Relaxed structures: Bi4Si3O12

In Bi4Si3O12, one Si atom in 6 was replaced by Be, Mo or Ag. All runs used one cell of 38 atoms, in which the atoms and the lattice relaxed.

Be substituting for Si in Bi4Si3O12 (I-43d), 1 in 6, spin-polarized, relaxed in r2SCAN:
{"group": "I-4", "cell": {"a": 10.204, "c": 10.288}, "sites": [["Be", "2b", 0, 0, 0.5], ["Bi", "8g", 0.0784, 0.832, 0.7843], ["Bi", "8g", 0.0826, 0.6769, 0.4613], ["O", "8g", 0.0367, 0.8688, 0.1851], ["O", "8g", 0.0371, 0.6279, 0.0677], ["O", "8g", 0.0564, 0.8745, 0.584], ["O", "8g", 0.0632, 0.6168, 0.6632], ["O", "8g", 0.1927, 0.2125, 0.9914], ["O", "8g", 0.1933, 0.2896, 0.252], ["Si", "2d", 0, 0.5, 0.75], ["Si", "8g", 0.1234, 0.7485, 0.1264]]}

Be substituting for Si in Bi4Si3O12 (I-43d), 1 in 6, spin-polarized, relaxed in PBEsol (doubtful):
{"group": "I-4", "cell": {"a": 10.198, "c": 10.248}, "sites": [["Be", "2b", 0, 0, 0.5], ["Bi", "8g", 0.0776, 0.8317, 0.7843], ["Bi", "8g", 0.0815, 0.6773, 0.4588], ["O", "8g", 0.0378, 0.6271, 0.0666], ["O", "8g", 0.038, 0.8702, 0.186], ["O", "8g", 0.0588, 0.8747, 0.5823], ["O", "8g", 0.0627, 0.6188, 0.6635], ["O", "8g", 0.191, 0.2115, 0.9943], ["O", "8g", 0.1927, 0.2896, 0.2518], ["Si", "2d", 0, 0.5, 0.75], ["Si", "8g", 0.1237, 0.7488, 0.1252]]}

Be substituting for Si in Bi4Si3O12 (I-43d), 1 in 6, spin-polarized, relaxed in r2SCAN+rVV10:
{"group": "I-4", "cell": {"a": 10.146, "c": 10.218}, "sites": [["Be", "2b", 0, 0, 0.5], ["Bi", "8g", 0.0764, 0.8301, 0.7867], ["Bi", "8g", 0.081, 0.6786, 0.4598], ["O", "8g", 0.0359, 0.8691, 0.1852], ["O", "8g", 0.0372, 0.6267, 0.0677], ["O", "8g", 0.0555, 0.8738, 0.5845], ["O", "8g", 0.0651, 0.6165, 0.6629], ["O", "8g", 0.1924, 0.2126, 0.9923], ["O", "8g", 0.1936, 0.2891, 0.2511], ["Si", "2d", 0, 0.5, 0.75], ["Si", "8g", 0.1234, 0.7484, 0.1264]]}

Mo substituting for Si in Bi4Si3O12 (I-43d), 1 in 6, relaxed in r2SCAN:
{"group": "I-4", "cell": {"a": 10.534, "c": 10.163}, "sites": [["Bi", "8g", 0.0896, 0.8336, 0.7907], ["Bi", "8g", 0.0908, 0.6572, 0.4577], ["Mo", "2b", 0, 0, 0.5], ["O", "8g", 0.0336, 0.8639, 0.1948], ["O", "8g", 0.0454, 0.6368, 0.067], ["O", "8g", 0.0631, 0.614, 0.6636], ["O", "8g", 0.0878, 0.8638, 0.5735], ["O", "8g", 0.1764, 0.2057, 0.991], ["O", "8g", 0.2027, 0.2859, 0.2526], ["Si", "2d", 0, 0.5, 0.75], ["Si", "8g", 0.1248, 0.756, 0.1277]]}

Mo substituting for Si in Bi4Si3O12 (I-43d), 1 in 6, relaxed in PBEsol:
{"group": "I-4", "cell": {"a": 10.496, "c": 10.132}, "sites": [["Bi", "8g", 0.0869, 0.8329, 0.7924], ["Bi", "8g", 0.089, 0.6584, 0.4556], ["Mo", "2b", 0, 0, 0.5], ["O", "8g", 0.0349, 0.8655, 0.196], ["O", "8g", 0.0466, 0.6348, 0.0662], ["O", "8g", 0.062, 0.6169, 0.6642], ["O", "8g", 0.0874, 0.8638, 0.5728], ["O", "8g", 0.1749, 0.2051, 0.9927], ["O", "8g", 0.2015, 0.2856, 0.2515], ["Si", "2d", 0, 0.5, 0.75], ["Si", "8g", 0.1253, 0.7558, 0.1276]]}

Mo substituting for Si in Bi4Si3O12 (I-43d), 1 in 6, relaxed in r2SCAN+rVV10:
{"group": "I-4", "cell": {"a": 10.459, "c": 10.095}, "sites": [["Bi", "8g", 0.0871, 0.8317, 0.7923], ["Bi", "8g", 0.0886, 0.6592, 0.4551], ["Mo", "2b", 0, 0, 0.5], ["O", "8g", 0.0332, 0.8651, 0.195], ["O", "8g", 0.0453, 0.6359, 0.0675], ["O", "8g", 0.0622, 0.6155, 0.663], ["O", "8g", 0.0912, 0.8645, 0.5733], ["O", "8g", 0.1754, 0.2057, 0.9921], ["O", "8g", 0.204, 0.2853, 0.2515], ["Si", "2d", 0, 0.5, 0.75], ["Si", "8g", 0.1249, 0.7565, 0.1276]]}

Ag substituting for Si in Bi4Si3O12 (I-43d), 1 in 6, spin-polarized, relaxed in r2SCAN:
{"group": "I-4", "cell": {"a": 10.517, "c": 9.923}, "sites": [["Ag", "2b", 0, 0, 0.5], ["Bi", "8g", 0.0876, 0.831, 0.7808], ["Bi", "8g", 0.0922, 0.6625, 0.4521], ["O", "8g", 0.031, 0.8639, 0.2057], ["O", "8g", 0.0466, 0.6369, 0.0731], ["O", "8g", 0.0627, 0.6145, 0.6622], ["O", "8g", 0.1142, 0.8573, 0.5538], ["O", "8g", 0.1665, 0.1988, 0.9936], ["O", "8g", 0.2146, 0.283, 0.2496], ["Si", "2d", 0, 0.5, 0.75], ["Si", "8g", 0.1226, 0.7612, 0.1281]]}

Ag substituting for Si in Bi4Si3O12 (I-43d), 1 in 6, spin-polarized, relaxed in PBEsol:
{"group": "I-4", "cell": {"a": 10.465, "c": 9.902}, "sites": [["Ag", "2b", 0, 0, 0.5], ["Bi", "8g", 0.085, 0.8306, 0.7811], ["Bi", "8g", 0.0902, 0.6645, 0.4499], ["O", "8g", 0.0324, 0.8655, 0.2072], ["O", "8g", 0.0465, 0.6344, 0.0737], ["O", "8g", 0.0616, 0.617, 0.6622], ["O", "8g", 0.1174, 0.8592, 0.5527], ["O", "8g", 0.1653, 0.1978, 0.9956], ["O", "8g", 0.214, 0.2827, 0.2488], ["Si", "2d", 0, 0.5, 0.75], ["Si", "8g", 0.1227, 0.7608, 0.1275]]}

Ag substituting for Si in Bi4Si3O12 (I-43d), 1 in 6, spin-polarized, relaxed in r2SCAN+rVV10:
{"group": "I-4", "cell": {"a": 10.436, "c": 9.849}, "sites": [["Ag", "2b", 0, 0, 0.5], ["Bi", "8g", 0.0851, 0.8293, 0.782], ["Bi", "8g", 0.0897, 0.6648, 0.4492], ["O", "8g", 0.0304, 0.8645, 0.2073], ["O", "8g", 0.0465, 0.6354, 0.0746], ["O", "8g", 0.0634, 0.6149, 0.6613], ["O", "8g", 0.1184, 0.8588, 0.5524], ["O", "8g", 0.1648, 0.1975, 0.9952], ["O", "8g", 0.2167, 0.2819, 0.2488], ["Si", "2d", 0, 0.5, 0.75], ["Si", "8g", 0.1225, 0.7618, 0.1279]]}
